Ge2SbGaSe5 (P3m1)

This crystal was derived from Ge2SbGaTe5 (P3m1; itself made from Ge2Sb2Te5 by substitution) by replacing Te by Se.

The DFT code relaxed the cell in rVV10, with the DFT code's soft PAW datasets, plane waves to 420 eV, Gaussian smearing of 0.1 eV. That geometry also served for the hybrid HSEsol.

Computing times, on virtual CPUs of a shared Intel Xeon (Granite Rapids) server
Method | k-points | One run
rVV10 | 9×9×2 | 2.3 min on 1 CPU
r2SCAN | 9×9×2 | 83 s on 1 CPU
HSEsol | 5×5×1 | 1.7 min on 2 CPUs
One run is the wall time to compute the 9-atom cell from scratch, at fixed geometry with those k-points, plus any analysis of its bands, orbitals and charges, which differs between methods.

A machine-learned potential finds that this structure, once disturbed, distorts and gains at least 22 meV per atom. The HSEsol k-mesh misses a band edge, which was reached by a step of 0.51 eV along the rVV10 bands. The geometry comes from the rVV10 functional, which tends to make lattice constants too large, by up to about 3%.

The crystal is trigonal (P3m1). Its primitive cell in POSCAR format:
Ge2SbGaSe5
1.0
4.0049 0 0
-2.0024 3.4683 0
0 0 15.9678
Ga Ge Sb Se
1 2 1 5
Direct
0 0 0.3243
0.3333 0.6667 0.9005
0.6667 0.3333 0.1109
0 0 0.6729
0 0 0.0069
0.6667 0.3333 0.799
0.3333 0.6667 0.2129
0.3333 0.6667 0.5727
0.6667 0.3333 0.3998

Ga has 6 Se at 2.61 to 2.92 Å; Ge has 6 Se at 2.82 to 2.87 Å; Sb has 6 Se at 2.81 to 3.07 Å.

Band gap (eV): rVV10 gives 0.10, HSEsol gives 0.48
Formation energy (eV/atom): rVV10 gives −0.286
Volume per atom (Å³): rVV10 gives 24.64